Relaxed structures: ReWS2Se2

Hydrostatic pressure was applied to ReWS2Se2. The atoms and the lattice relaxed at each pressure.

ReWS2Se2 (P3m1), at 1.5 GPa, relaxed in PBE+D3(BJ) (VASP):
{"group": "P3m1", "cell": {"a": 3.17, "c": 12.302}, "sites": [["Re", "1a", 0, 0, 0.7357], ["S", "1a", 0, 0, 0.3871], ["S", "1c", "2/3", "1/3", 0.6142], ["Se", "1a", 0, 0, 0.1193], ["Se", "1c", "2/3", "1/3", 0.8829], ["W", "1c", "2/3", "1/3", 0.2608]]}

ReWS2Se2 (P3m1), at 3 GPa, relaxed in PBE+D3(BJ) (VASP):
{"group": "P3m1", "cell": {"a": 3.156, "c": 12.158}, "sites": [["Re", "1a", 0, 0, 0.7357], ["S", "1a", 0, 0, 0.3889], ["S", "1c", "2/3", "1/3", 0.6124], ["Se", "1a", 0, 0, 0.1175], ["Se", "1c", "2/3", "1/3", 0.8847], ["W", "1c", "2/3", "1/3", 0.2609]]}

ReWS2Se2 (P3m1), at 4.5 GPa, relaxed in PBE+D3(BJ) (VASP):
{"group": "P3m1", "cell": {"a": 3.142, "c": 12.046}, "sites": [["Re", "1a", 0, 0, 0.7357], ["S", "1a", 0, 0, 0.3903], ["S", "1c", "2/3", "1/3", 0.6108], ["Se", "1a", 0, 0, 0.116], ["Se", "1c", "2/3", "1/3", 0.8862], ["W", "1c", "2/3", "1/3", 0.2609]]}

ReWS2Se2 (P3m1), at 6 GPa, relaxed in PBE+D3(BJ) (VASP):
{"group": "P3m1", "cell": {"a": 3.129, "c": 11.956}, "sites": [["Re", "1a", 0, 0, 0.7356], ["S", "1a", 0, 0, 0.3916], ["S", "1c", "2/3", "1/3", 0.6094], ["Se", "1a", 0, 0, 0.1148], ["Se", "1c", "2/3", "1/3", 0.8875], ["W", "1c", "2/3", "1/3", 0.2611]]}
